Tetragonal WRuCu from first principles

This crystal was built from NbRuCu (I4mm) by replacing Nb by W.

The geometry is from r2SCAN (VASP, 500 eV cutoff) under symmetry constraints. Single-point runs followed with the hybrid HSE06 (VASP) and RPA@r2SCAN (VASP). Values from PBEsol (GPAW) follow a separate relaxation.

Computing times, on virtual CPUs of a shared Intel Xeon server
Method | k-points | One run
r2SCAN (VASP) | 12×12×12 | not given
r2SCAN (GPAW) | 12×12×12 | 2.2 min on 8 CPUs
PBEsol (GPAW) | 12×12×12 | 2.5 min on 2 CPUs
r2SCAN+SOC (VASP) | 12×12×12 | not given
r2SCAN+rVV10 (VASP) | 12×12×12 | not given
HSE06 (VASP) | 10×10×10 | not given
RPA@r2SCAN (VASP) | n/a | not given
PBEsol+DMFT (w2dynamics) | 20×20×20 | not given
One run is the wall time to compute the 3-atom cell from scratch, at fixed geometry with those k-points, plus any analysis of its bands, orbitals and charges, which differs between methods. HSE06 (VASP) takes its exact exchange from every second k-point along each axis. The RPA's time for a cell covers about twenty starts of its program, on the primitive cell and several k-meshes, which count as one run. DMFT's k-points and times are for primitive cells, which can have fewer atoms, and one run covers its bands and all the iterations of its loop.

The RPA's numerical error is about 5 meV per atom in a crystal with a clear gap and 15 in one without, or at times three times that, so it doesn't resolve smaller differences. The Fermi velocity is from interpolated bands, which at times puts it 10 to 20% too low. HSE06 tends to make a metal's bands too wide and its moments too large, so a GGA is often nearer to measurement. The density of states is a broadened average over interpolated bands, and can be 20% or more from the value at the Fermi level itself.

Property | Method and value
Formation energy (eV/atom) | r2SCAN gives 0.190, PBEsol gives 0.186, RPA@r2SCAN gives 0.204
Volume per atom (Å³) | r2SCAN gives 13.77, PBEsol gives 13.57
Density of states at E_F (states/eV per atom) | r2SCAN gives 0.90, HSE06 gives 0.53, PBEsol gives 0.94
Highest phonon at Γ (cm⁻¹) | PBEsol gives 238
Mean Fermi velocity (10⁵ m/s) | r2SCAN gives 2.2, HSE06 gives 3.6, PBEsol gives 2.2

It has no band gap in r2SCAN, and the states at the Fermi level are mainly W d and Ru d. It has none in HSE06 either. Dynamical mean-field theory (PBEsol+DMFT in w2dynamics; U = 4.7 eV and J = 0.62 eV on Ru d) describes the paramagnet at 600 K. Such results depend on U and J. The paramagnet is a Fermi liquid. It has a mass enhancement of 1.2 and no large unscreened d moment.

At 0 K, r2SCAN finds it unstable against strain. In r2SCAN it is unstable against its elements.

{"space_group": "I4mm (No. 107)", "abc_angstrom": [3.136, 3.136, 8.4], "angles": [90, 90, 90], "sites": [["Cu", "2a", 0, 0, 0.3292], ["W", "2a", 0, 0, 0.9975], ["Ru", "2a", 0, 0, 0.6624]]}